Relaxed structures: Ag3Sb

In Ag3Sb, every Sb atom was replaced by P, As or Bi. Each began in the structure of Ag3Sb, and the atoms and the lattice relaxed within its symmetry.

Ag3Sb (Pmmn), relaxed in r2SCAN-L (VASP):
{"group": "Pmmn", "origin": 2, "cell": {"a": 4.923, "b": 6.032, "c": 5.357}, "sites": [["Ag", "2a", 0.25, 0.25, 0.1727], ["Ag", "4e", 0.25, 0.0021, 0.6534], ["Sb", "2b", 0.25, 0.75, 0.1695]]}

Ag3Sb (Pmmn), relaxed in HSE12 (our DFT code):
{"group": "Pmmn", "origin": 2, "cell": {"a": 4.891, "b": 6.047, "c": 5.31}, "sites": [["Ag", "2a", 0.25, 0.25, 0.1635], ["Ag", "4e", 0.25, 0.002, 0.6542], ["Sb", "2b", 0.25, 0.75, 0.1742]]}

Ag3P (Pmmn), unstable to distortion according to a learned potential, relaxed in PBEsol (our DFT code):
{"group": "Pmmn", "origin": 2, "cell": {"a": 4.576, "b": 5.629, "c": 5.056}, "sites": [["Ag", "2a", 0.25, 0.25, 0.1464], ["Ag", "4e", 0.25, 0.0011, 0.6565], ["P", "2b", 0.25, 0.75, 0.1837]]}

Ag3P (Pmmn), unstable to distortion according to a learned potential, relaxed in r2SCAN-L (VASP):
{"group": "Pmmn", "origin": 2, "cell": {"a": 4.686, "b": 5.745, "c": 5.158}, "sites": [["Ag", "2a", 0.25, 0.25, 0.1426], ["Ag", "4e", 0.25, 0.0009, 0.654], ["P", "2b", 0.25, 0.75, 0.1892]]}

Ag3P (Pmmn), unstable to distortion according to a learned potential, relaxed in HSE06 (our DFT code):
{"group": "Pmmn", "origin": 2, "cell": {"a": 4.654, "b": 5.728, "c": 5.153}, "sites": [["Ag", "2a", 0.25, 0.25, 0.138], ["Ag", "4e", 0.25, 0.0012, 0.6534], ["P", "2b", 0.25, 0.75, 0.1931]]}

Ag3As (Pmmn), relaxed in PBEsol (our DFT code):
{"group": "Pmmn", "origin": 2, "cell": {"a": 4.681, "b": 5.721, "c": 5.102}, "sites": [["Ag", "2a", 0.25, 0.25, 0.1586], ["Ag", "4e", 0.25, 0.001, 0.6565], ["As", "2b", 0.25, 0.75, 0.1698]]}

Ag3As (Pmmn), relaxed in r2SCAN-L (VASP):
{"group": "Pmmn", "origin": 2, "cell": {"a": 4.792, "b": 5.842, "c": 5.201}, "sites": [["Ag", "2a", 0.25, 0.25, 0.1545], ["Ag", "4e", 0.25, 0.001, 0.6544], ["As", "2b", 0.25, 0.75, 0.176]]}

Ag3As (Pmmn), relaxed in HSE12 (our DFT code):
{"group": "Pmmn", "origin": 2, "cell": {"a": 4.762, "b": 5.83, "c": 5.18}, "sites": [["Ag", "2a", 0.25, 0.25, 0.1491], ["Ag", "4e", 0.25, 0.0011, 0.6546], ["As", "2b", 0.25, 0.75, 0.1802]]}

Ag3As (Pmmn), relaxed in HSE06 (our DFT code):
{"group": "Pmmn", "origin": 2, "cell": {"a": 4.765, "b": 5.835, "c": 5.177}, "sites": [["Ag", "2a", 0.25, 0.25, 0.1504], ["Ag", "4e", 0.25, 0.0011, 0.6544], ["As", "2b", 0.25, 0.75, 0.1785]]}

Ag3Bi (Pmmn), relaxed in r2SCAN-L (VASP):
{"group": "Pmmn", "origin": 2, "cell": {"a": 4.82, "b": 6.096, "c": 5.743}, "sites": [["Ag", "2a", 0.25, 0.25, 0.212], ["Ag", "4e", 0.25, 0.5016, 0.6442], ["Bi", "2b", 0.25, 0.75, 0.1452]]}

Ag3Bi (Pmmn), held on the lattice of Ag3Sb, relaxed in r2SCAN (our DFT code):
{"group": "Pmmn", "origin": 2, "cell": {"a": 4.885, "b": 5.989, "c": 5.324}, "sites": [["Ag", "2a", 0.25, 0.25, 0.1931], ["Ag", "4e", 0.25, 0.0007, 0.651], ["Bi", "2b", 0.25, 0.75, 0.1545]]}

Ag3Bi (Pmmn), held on the lattice of Ag3Sb, relaxed in PBEsol (our DFT code):
{"group": "Pmmn", "origin": 2, "cell": {"a": 4.814, "b": 5.903, "c": 5.249}, "sites": [["Ag", "2a", 0.25, 0.25, 0.1929], ["Ag", "4e", 0.25, 0.0004, 0.6515], ["Bi", "2b", 0.25, 0.75, 0.1509]]}

Ag3Bi (Pmmn), held on the lattice of Ag3Sb, relaxed in r2SCAN-L (VASP):
{"group": "Pmmn", "origin": 2, "cell": {"a": 4.922, "b": 6.033, "c": 5.357}, "sites": [["Ag", "2a", 0.25, 0.25, 0.1928], ["Ag", "4e", 0.25, 0.0007, 0.6512], ["Bi", "2b", 0.25, 0.75, 0.1542]]}

Ag3Bi (Pmmn), held on the lattice of Ag3Sb, relaxed in HSE06 (our DFT code):
{"group": "Pmmn", "origin": 2, "cell": {"a": 4.896, "b": 6.05, "c": 5.309}, "sites": [["Ag", "2a", 0.25, 0.25, 0.1857], ["Ag", "4e", 0.25, 0.0013, 0.653], ["Bi", "2b", 0.25, 0.75, 0.1599]]}
